Relaxed structures: Cd3Zn5Se4Te4

A uniaxial stress strained Cd3Zn5Se4Te4 along [0001]. Positive strain is tensile. Indices refer to the conventional cell of the ordered crystal (R3m). The atoms and the rest of the lattice relaxed, so that the only stress is the imposed one.

Cd3Zn5Se4Te4 (R3m), relaxed in PBEsol (VASP):
{"group": "R3m", "cell": {"a": 4.245, "c": 84.051}, "sites": [["Cd", "3a", 0, 0, 0.1307], ["Cd", "3a", 0, 0, 0.3744], ["Cd", "3a", 0, 0, 0.9987], ["Se", "3a", 0, 0, 0.0297], ["Se", "3a", 0, 0, 0.1618], ["Se", "3a", 0, 0, 0.2782], ["Se", "3a", 0, 0, 0.5324], ["Te", "3a", 0, 0, 0.4077], ["Te", "3a", 0, 0, 0.6509], ["Te", "3a", 0, 0, 0.7828], ["Te", "3a", 0, 0, 0.9051], ["Zn", "3a", 0, 0, 0.2492], ["Zn", "3a", 0, 0, 0.5032], ["Zn", "3a", 0, 0, 0.6197], ["Zn", "3a", 0, 0, 0.7517], ["Zn", "3a", 0, 0, 0.8739]]}

Cd3Zn5Se4Te4 (R3m), -0.75% uniaxial strain along [0001], relaxed in r2SCAN (VASP):
{"group": "R3m", "cell": {"a": 4.284, "c": 84.052}, "sites": [["Cd", "3a", 0, 0, 0.0014], ["Cd", "3a", 0, 0, 0.6257], ["Cd", "3a", 0, 0, 0.8694], ["Se", "3a", 0, 0, 0.4676], ["Se", "3a", 0, 0, 0.7218], ["Se", "3a", 0, 0, 0.838], ["Se", "3a", 0, 0, 0.9702], ["Te", "3a", 0, 0, 0.0948], ["Te", "3a", 0, 0, 0.2172], ["Te", "3a", 0, 0, 0.3491], ["Te", "3a", 0, 0, 0.5923], ["Zn", "3a", 0, 0, 0.1261], ["Zn", "3a", 0, 0, 0.2483], ["Zn", "3a", 0, 0, 0.3804], ["Zn", "3a", 0, 0, 0.4967], ["Zn", "3a", 0, 0, 0.7509]]}

Cd3Zn5Se4Te4 (R3m), -0.75% uniaxial strain along [0001], relaxed in PBEsol (VASP):
{"group": "R3m", "cell": {"a": 4.254, "c": 83.42}, "sites": [["Cd", "3a", 0, 0, 0.1306], ["Cd", "3a", 0, 0, 0.3743], ["Cd", "3a", 0, 0, 0.9986], ["Se", "3a", 0, 0, 0.0298], ["Se", "3a", 0, 0, 0.1619], ["Se", "3a", 0, 0, 0.2783], ["Se", "3a", 0, 0, 0.5324], ["Te", "3a", 0, 0, 0.4077], ["Te", "3a", 0, 0, 0.6509], ["Te", "3a", 0, 0, 0.7829], ["Te", "3a", 0, 0, 0.9051], ["Zn", "3a", 0, 0, 0.2491], ["Zn", "3a", 0, 0, 0.5032], ["Zn", "3a", 0, 0, 0.6196], ["Zn", "3a", 0, 0, 0.7517], ["Zn", "3a", 0, 0, 0.8738]]}

Cd3Zn5Se4Te4 (R3m), -1.5% uniaxial strain along [0001], relaxed in r2SCAN (VASP):
{"group": "R3m", "cell": {"a": 4.294, "c": 83.417}, "sites": [["Cd", "3a", 0, 0, 0.1306], ["Cd", "3a", 0, 0, 0.3742], ["Cd", "3a", 0, 0, 0.9985], ["Se", "3a", 0, 0, 0.0299], ["Se", "3a", 0, 0, 0.1621], ["Se", "3a", 0, 0, 0.2783], ["Se", "3a", 0, 0, 0.5325], ["Te", "3a", 0, 0, 0.4078], ["Te", "3a", 0, 0, 0.6509], ["Te", "3a", 0, 0, 0.783], ["Te", "3a", 0, 0, 0.9051], ["Zn", "3a", 0, 0, 0.249], ["Zn", "3a", 0, 0, 0.5032], ["Zn", "3a", 0, 0, 0.6196], ["Zn", "3a", 0, 0, 0.7517], ["Zn", "3a", 0, 0, 0.8737]]}

Cd3Zn5Se4Te4 (R3m), -1.5% uniaxial strain along [0001], relaxed in PBEsol (VASP):
{"group": "R3m", "cell": {"a": 4.264, "c": 82.79}, "sites": [["Cd", "3a", 0, 0, 0.1306], ["Cd", "3a", 0, 0, 0.3742], ["Cd", "3a", 0, 0, 0.9986], ["Se", "3a", 0, 0, 0.0299], ["Se", "3a", 0, 0, 0.162], ["Se", "3a", 0, 0, 0.2784], ["Se", "3a", 0, 0, 0.5325], ["Te", "3a", 0, 0, 0.4078], ["Te", "3a", 0, 0, 0.651], ["Te", "3a", 0, 0, 0.7829], ["Te", "3a", 0, 0, 0.9052], ["Zn", "3a", 0, 0, 0.2491], ["Zn", "3a", 0, 0, 0.5031], ["Zn", "3a", 0, 0, 0.6196], ["Zn", "3a", 0, 0, 0.7516], ["Zn", "3a", 0, 0, 0.8737]]}

Cd3Zn5Se4Te4 (R3m), -2.25% uniaxial strain along [0001], relaxed in r2SCAN (VASP):
{"group": "R3m", "cell": {"a": 4.303, "c": 82.782}, "sites": [["Cd", "3a", 0, 0, 0.0016], ["Cd", "3a", 0, 0, 0.6259], ["Cd", "3a", 0, 0, 0.8694], ["Se", "3a", 0, 0, 0.4675], ["Se", "3a", 0, 0, 0.7217], ["Se", "3a", 0, 0, 0.8378], ["Se", "3a", 0, 0, 0.97], ["Te", "3a", 0, 0, 0.0948], ["Te", "3a", 0, 0, 0.2169], ["Te", "3a", 0, 0, 0.349], ["Te", "3a", 0, 0, 0.5921], ["Zn", "3a", 0, 0, 0.1264], ["Zn", "3a", 0, 0, 0.2484], ["Zn", "3a", 0, 0, 0.3805], ["Zn", "3a", 0, 0, 0.4968], ["Zn", "3a", 0, 0, 0.7511]]}

Cd3Zn5Se4Te4 (R3m), -2.25% uniaxial strain along [0001], relaxed in PBEsol (VASP):
{"group": "R3m", "cell": {"a": 4.274, "c": 82.159}, "sites": [["Cd", "3a", 0, 0, 0.0015], ["Cd", "3a", 0, 0, 0.6259], ["Cd", "3a", 0, 0, 0.8695], ["Se", "3a", 0, 0, 0.4674], ["Se", "3a", 0, 0, 0.7215], ["Se", "3a", 0, 0, 0.8379], ["Se", "3a", 0, 0, 0.97], ["Te", "3a", 0, 0, 0.0947], ["Te", "3a", 0, 0, 0.217], ["Te", "3a", 0, 0, 0.3489], ["Te", "3a", 0, 0, 0.5922], ["Zn", "3a", 0, 0, 0.1264], ["Zn", "3a", 0, 0, 0.2485], ["Zn", "3a", 0, 0, 0.3805], ["Zn", "3a", 0, 0, 0.497], ["Zn", "3a", 0, 0, 0.751]]}

Cd3Zn5Se4Te4 (R3m), -2.25% uniaxial strain along [0001], other dimensions held, relaxed in r2SCAN (VASP):
{"group": "R3m", "cell": {"a": 4.275, "c": 82.782}, "sites": [["Cd", "3a", 0, 0, 0.1307], ["Cd", "3a", 0, 0, 0.3742], ["Cd", "3a", 0, 0, 0.9985], ["Se", "3a", 0, 0, 0.0299], ["Se", "3a", 0, 0, 0.1622], ["Se", "3a", 0, 0, 0.2783], ["Se", "3a", 0, 0, 0.5326], ["Te", "3a", 0, 0, 0.4079], ["Te", "3a", 0, 0, 0.6508], ["Te", "3a", 0, 0, 0.783], ["Te", "3a", 0, 0, 0.9052], ["Zn", "3a", 0, 0, 0.2489], ["Zn", "3a", 0, 0, 0.5032], ["Zn", "3a", 0, 0, 0.6194], ["Zn", "3a", 0, 0, 0.7517], ["Zn", "3a", 0, 0, 0.8736]]}

Cd3Zn5Se4Te4 (R3m), -2.25% uniaxial strain along [0001], other dimensions held, relaxed in PBEsol (VASP):
{"group": "R3m", "cell": {"a": 4.245, "c": 82.159}, "sites": [["Cd", "3a", 0, 0, 0.1306], ["Cd", "3a", 0, 0, 0.3742], ["Cd", "3a", 0, 0, 0.9985], ["Se", "3a", 0, 0, 0.0299], ["Se", "3a", 0, 0, 0.1622], ["Se", "3a", 0, 0, 0.2784], ["Se", "3a", 0, 0, 0.5326], ["Te", "3a", 0, 0, 0.4078], ["Te", "3a", 0, 0, 0.6509], ["Te", "3a", 0, 0, 0.783], ["Te", "3a", 0, 0, 0.9052], ["Zn", "3a", 0, 0, 0.249], ["Zn", "3a", 0, 0, 0.503], ["Zn", "3a", 0, 0, 0.6194], ["Zn", "3a", 0, 0, 0.7516], ["Zn", "3a", 0, 0, 0.8736]]}
